Relaxed structures: Al2S3

In Al2S3, a fraction x of the S atoms was replaced by Se. Every composition used one cell of 10 atoms with 6 of these sites, and the atoms and the lattice relaxed.

Al2S3 (Cmc21), relaxed in r2SCAN+D3(BJ) (our DFT code):
{"group": "Cmc2_1", "cell": {"a": 3.587, "b": 18.54, "c": 5.847}, "sites": [["Al", "4a", 0, 0.1184, 0], ["Al", "4a", 0, 0.3301, 0.9335], ["S", "4a", 0, 0.1132, 0.6233], ["S", "4a", 0, 0.2253, 0.1961], ["S", "4a", 0, 0.4323, 0.6623]]}

Al2S3 (Cmc21), relaxed in rVV10 (our DFT code):
{"group": "Cmc2_1", "cell": {"a": 3.636, "b": 18.629, "c": 5.919}, "sites": [["Al", "4a", 0, 0.117, 0.9992], ["Al", "4a", 0, 0.3307, 0.9357], ["S", "4a", 0, 0.1116, 0.6228], ["S", "4a", 0, 0.2245, 0.1953], ["S", "4a", 0, 0.4336, 0.6622]]}

Al2S3 (Cmc21), relaxed in optB88-vdW (VASP):
{"group": "Cmc2_1", "cell": {"a": 3.617, "b": 18.592, "c": 5.894}, "sites": [["Al", "4a", 0, 0.1179, 0.9992], ["Al", "4a", 0, 0.3305, 0.9348], ["S", "4a", 0, 0.1118, 0.6225], ["S", "4a", 0, 0.2252, 0.1963], ["S", "4a", 0, 0.433, 0.6625]]}

Al2S3 (Cmc21), relaxed in r2SCAN+rVV10 (VASP):
{"group": "Cmc2_1", "cell": {"a": 3.589, "b": 18.567, "c": 5.851}, "sites": [["Al", "4a", 0, 0.1182, 0.4997], ["Al", "4a", 0, 0.3301, 0.5668], ["S", "4a", 0, 0.1133, 0.8764], ["S", "4a", 0, 0.2251, 0.3044], ["S", "4a", 0, 0.4324, 0.8375]]}

Al2S3 (Cmc21), relaxed in HSE06+D3(BJ) (our DFT code):
{"group": "Cmc2_1", "cell": {"a": 3.559, "b": 18.123, "c": 5.798}, "sites": [["Al", "4a", 0, 0.1173, 0.5004], ["Al", "4a", 0, 0.331, 0.5672], ["S", "4a", 0, 0.1108, 0.8782], ["S", "4a", 0, 0.226, 0.3024], ["S", "4a", 0, 0.4347, 0.8367]]}

Al2S3 (Cmc21), relaxed in LDA (CP2K):
{"group": "Cmc2_1", "cell": {"a": 3.551, "b": 18.203, "c": 5.803}, "sites": [["Al", "4a", 0, 0.1184, 0.9992], ["Al", "4a", 0, 0.3313, 0.9328], ["S", "4a", 0, 0.1101, 0.6214], ["S", "4a", 0, 0.226, 0.199], ["S", "4a", 0, 0.4342, 0.6629]]}

Al4SeS5 (Cm), relaxed in rVV10 (our DFT code):
{"group": "Cm", "cell": {"a": 18.743, "b": 3.678, "c": 6.001, "beta": 90.87}, "sites": [["Al", "2a", 0.1186, 0, 0.998], ["Al", "2a", 0.1685, 0.5, 0.5619], ["Al", "2a", 0.3277, 0, 0.0709], ["Al", "2a", 0.3809, 0.5, 0.4967], ["S", "2a", 0.0691, 0.5, 0.8339], ["S", "2a", 0.1119, 0, 0.3714], ["S", "2a", 0.2244, 0, 0.8026], ["S", "2a", 0.2729, 0.5, 0.304], ["S", "2a", 0.431, 0, 0.344], ["Se", "2a", 0.395, 0.5, 0.8863]]}

Al4SeS5 (Cm), relaxed in HSE06+D3(BJ) (our DFT code):
{"group": "Cm", "cell": {"a": 18.2, "b": 3.596, "c": 5.872, "beta": 91.21}, "sites": [["Al", "2a", 0.1188, 0, 0.9957], ["Al", "2a", 0.1682, 0.5, 0.5636], ["Al", "2a", 0.3283, 0, 0.0749], ["Al", "2a", 0.3807, 0.5, 0.4986], ["S", "2a", 0.0677, 0.5, 0.83], ["S", "2a", 0.1109, 0, 0.3705], ["S", "2a", 0.2259, 0, 0.7996], ["S", "2a", 0.2715, 0.5, 0.3016], ["S", "2a", 0.4325, 0, 0.3461], ["Se", "2a", 0.3954, 0.5, 0.889]]}

Al4SeS5 (Cm), relaxed in LDA (CP2K):
{"group": "Cm", "cell": {"a": 18.345, "b": 3.59, "c": 5.882, "beta": 91.38}, "sites": [["Al", "2a", 0.1202, 0, 0.9948], ["Al", "2a", 0.1683, 0.5, 0.5626], ["Al", "2a", 0.3285, 0, 0.0756], ["Al", "2a", 0.3791, 0.5, 0.5008], ["S", "2a", 0.0688, 0.5, 0.8286], ["S", "2a", 0.1107, 0, 0.3693], ["S", "2a", 0.2259, 0, 0.7981], ["S", "2a", 0.2714, 0.5, 0.3003], ["S", "2a", 0.4312, 0, 0.3484], ["Se", "2a", 0.3959, 0.5, 0.8911]]}

Al4Se3S3 (Cm), relaxed in rVV10 (our DFT code):
{"group": "Cm", "cell": {"a": 19.261, "b": 3.738, "c": 6.091, "beta": 91.11}, "sites": [["Al", "2a", 0.1149, 0, 0.0101], ["Al", "2a", 0.1715, 0.5, 0.4433], ["Al", "2a", 0.3335, 0, 0.9289], ["Al", "2a", 0.3778, 0.5, 0.4889], ["S", "2a", 0.0685, 0.5, 0.1636], ["S", "2a", 0.2771, 0.5, 0.6937], ["S", "2a", 0.3862, 0.5, 0.1214], ["Se", "2a", 0.1065, 0, 0.6218], ["Se", "2a", 0.2278, 0, 0.1998], ["Se", "2a", 0.4363, 0, 0.6589]]}

Al4Se3S3 (Cm), relaxed in optB88-vdW (VASP):
{"group": "Cm", "cell": {"a": 19.219, "b": 3.717, "c": 6.063, "beta": 91.05}, "sites": [["Al", "2a", 0.1161, 0, 0.0111], ["Al", "2a", 0.1715, 0.5, 0.4427], ["Al", "2a", 0.333, 0, 0.9275], ["Al", "2a", 0.3768, 0.5, 0.4878], ["S", "2a", 0.0693, 0.5, 0.1655], ["S", "2a", 0.2764, 0.5, 0.6944], ["S", "2a", 0.386, 0.5, 0.1198], ["Se", "2a", 0.107, 0, 0.623], ["Se", "2a", 0.2285, 0, 0.2013], ["Se", "2a", 0.4355, 0, 0.6573]]}

Al4Se3S3 (Cm), relaxed in r2SCAN+rVV10 (VASP):
{"group": "Cm", "cell": {"a": 19.184, "b": 3.684, "c": 6.011, "beta": 91.26}, "sites": [["Al", "2a", 0.1166, 0, 0.0101], ["Al", "2a", 0.1718, 0.5, 0.44], ["Al", "2a", 0.3323, 0, 0.9275], ["Al", "2a", 0.3765, 0.5, 0.4903], ["S", "2a", 0.0703, 0.5, 0.1635], ["S", "2a", 0.2763, 0.5, 0.6944], ["S", "2a", 0.3844, 0.5, 0.122], ["Se", "2a", 0.1089, 0, 0.6227], ["Se", "2a", 0.2283, 0, 0.2003], ["Se", "2a", 0.4346, 0, 0.6595]]}

Al4Se3S3 (Cm), relaxed in HSE06+D3(BJ) (our DFT code):
{"group": "Cm", "cell": {"a": 18.646, "b": 3.649, "c": 5.95, "beta": 91.48}, "sites": [["Al", "2a", 0.1152, 0, 0.0103], ["Al", "2a", 0.1707, 0.5, 0.4395], ["Al", "2a", 0.3336, 0, 0.9264], ["Al", "2a", 0.3772, 0.5, 0.4892], ["S", "2a", 0.0671, 0.5, 0.1646], ["S", "2a", 0.2754, 0.5, 0.6969], ["S", "2a", 0.3877, 0.5, 0.1202], ["Se", "2a", 0.1063, 0, 0.6214], ["Se", "2a", 0.2295, 0, 0.2025], ["Se", "2a", 0.4373, 0, 0.6595]]}

Al4Se3S3 (Cm), relaxed in LDA (CP2K):
{"group": "Cm", "cell": {"a": 18.875, "b": 3.649, "c": 5.965, "beta": 91.31}, "sites": [["Al", "2a", 0.1173, 0, 0.01], ["Al", "2a", 0.1706, 0.5, 0.44], ["Al", "2a", 0.3332, 0, 0.926], ["Al", "2a", 0.376, 0.5, 0.4885], ["S", "2a", 0.0691, 0.5, 0.1649], ["S", "2a", 0.2755, 0.5, 0.6972], ["S", "2a", 0.3871, 0.5, 0.1194], ["Se", "2a", 0.1059, 0, 0.6212], ["Se", "2a", 0.2295, 0, 0.2046], ["Se", "2a", 0.4358, 0, 0.6586]]}

Al4Se5S (Cm), relaxed in r2SCAN+D3(BJ) (our DFT code):
{"group": "Cm", "cell": {"a": 19.384, "b": 3.751, "c": 6.12, "beta": 90.74}, "sites": [["Al", "2a", 0.1198, 0, 0.5076], ["Al", "2a", 0.1731, 0.5, 0.9423], ["Al", "2a", 0.3297, 0, 0.4218], ["Al", "2a", 0.3748, 0.5, 0.9966], ["S", "2a", 0.2749, 0.5, 0.1946], ["Se", "2a", 0.0657, 0.5, 0.668], ["Se", "2a", 0.1128, 0, 0.126], ["Se", "2a", 0.2289, 0, 0.7006], ["Se", "2a", 0.3889, 0.5, 0.6172], ["Se", "2a", 0.4315, 0, 0.1558]]}

Al4Se5S (Cm), relaxed in rVV10 (our DFT code):
{"group": "Cm", "cell": {"a": 19.468, "b": 3.821, "c": 6.218, "beta": 90.61}, "sites": [["Al", "2a", 0.124, 0, 0.0049], ["Al", "2a", 0.1694, 0.5, 0.5765], ["Al", "2a", 0.3272, 0, 0.0538], ["Al", "2a", 0.3818, 0.5, 0.4927], ["S", "2a", 0.2245, 0, 0.8066], ["Se", "2a", 0.0668, 0.5, 0.8448], ["Se", "2a", 0.1087, 0, 0.3843], ["Se", "2a", 0.2716, 0.5, 0.3001], ["Se", "2a", 0.3898, 0.5, 0.8749], ["Se", "2a", 0.4363, 0, 0.3309]]}

Al4Se5S (Cm), relaxed in HSE06+D3(BJ) (our DFT code):
{"group": "Cm", "cell": {"a": 18.847, "b": 3.716, "c": 6.061, "beta": 90.91}, "sites": [["Al", "2a", 0.1188, 0, 0.5075], ["Al", "2a", 0.1717, 0.5, 0.9413], ["Al", "2a", 0.3308, 0, 0.4204], ["Al", "2a", 0.3756, 0.5, 0.9956], ["S", "2a", 0.274, 0.5, 0.1973], ["Se", "2a", 0.0627, 0.5, 0.6687], ["Se", "2a", 0.1097, 0, 0.1245], ["Se", "2a", 0.2302, 0, 0.7038], ["Se", "2a", 0.392, 0.5, 0.6154], ["Se", "2a", 0.4345, 0, 0.1558]]}

Al4Se5S (Cm), relaxed in LDA (CP2K):
{"group": "Cm", "cell": {"a": 19.115, "b": 3.722, "c": 6.084, "beta": 90.81}, "sites": [["Al", "2a", 0.1259, 0, 0.0058], ["Al", "2a", 0.1697, 0.5, 0.5796], ["Al", "2a", 0.3279, 0, 0.0579], ["Al", "2a", 0.3796, 0.5, 0.4922], ["S", "2a", 0.2258, 0, 0.8027], ["Se", "2a", 0.0676, 0.5, 0.8452], ["Se", "2a", 0.1085, 0, 0.3857], ["Se", "2a", 0.2699, 0.5, 0.2948], ["Se", "2a", 0.3898, 0.5, 0.8753], ["Se", "2a", 0.4354, 0, 0.3305]]}

Al2Se3 (Cmc21), relaxed in r2SCAN+D3(BJ) (our DFT code):
{"group": "Cmc2_1", "cell": {"a": 3.769, "b": 19.607, "c": 6.171}, "sites": [["Al", "4a", 0, 0.1207, 0.0006], ["Al", "4a", 0, 0.3315, 0.9317], ["Se", "4a", 0, 0.1101, 0.6223], ["Se", "4a", 0, 0.2267, 0.1996], ["Se", "4a", 0, 0.4337, 0.661]]}

Al2Se3 (Cmc21), relaxed in rVV10 (our DFT code):
{"group": "Cmc2_1", "cell": {"a": 3.839, "b": 19.718, "c": 6.274}, "sites": [["Al", "4a", 0, 0.1193, 0.9997], ["Al", "4a", 0, 0.3326, 0.9336], ["Se", "4a", 0, 0.1075, 0.6213], ["Se", "4a", 0, 0.2262, 0.1997], ["Se", "4a", 0, 0.4356, 0.661]]}

Al2Se3 (Cmc21), relaxed in optB88-vdW (VASP):
{"group": "Cmc2_1", "cell": {"a": 3.814, "b": 19.688, "c": 6.241}, "sites": [["Al", "4a", 0, 0.1203, 0.9996], ["Al", "4a", 0, 0.3322, 0.933], ["Se", "4a", 0, 0.1082, 0.6211], ["Se", "4a", 0, 0.2268, 0.2004], ["Se", "4a", 0, 0.4346, 0.6611]]}

Al2Se3 (Cmc21), relaxed in r2SCAN+rVV10 (VASP):
{"group": "Cmc2_1", "cell": {"a": 3.775, "b": 19.634, "c": 6.181}, "sites": [["Al", "4a", 0, 0.1206, 0.4993], ["Al", "4a", 0, 0.3316, 0.5684], ["Se", "4a", 0, 0.1101, 0.8776], ["Se", "4a", 0, 0.2267, 0.3006], ["Se", "4a", 0, 0.4338, 0.839]]}

Al2Se3 (Cmc21), relaxed in HSE06+D3(BJ) (our DFT code):
{"group": "Cmc2_1", "cell": {"a": 3.734, "b": 19.068, "c": 6.109}, "sites": [["Al", "4a", 0, 0.1198, 0.0002], ["Al", "4a", 0, 0.3327, 0.9309], ["Se", "4a", 0, 0.1072, 0.6206], ["Se", "4a", 0, 0.2279, 0.202], ["Se", "4a", 0, 0.4367, 0.6615]]}

Al2Se3 (Cmc21), relaxed in LDA (CP2K):
{"group": "Cmc2_1", "cell": {"a": 3.742, "b": 19.348, "c": 6.134}, "sites": [["Al", "4a", 0, 0.1212, 0.9997], ["Al", "4a", 0, 0.3323, 0.9311], ["Se", "4a", 0, 0.1075, 0.6201], ["Se", "4a", 0, 0.2276, 0.203], ["Se", "4a", 0, 0.4348, 0.6613]]}
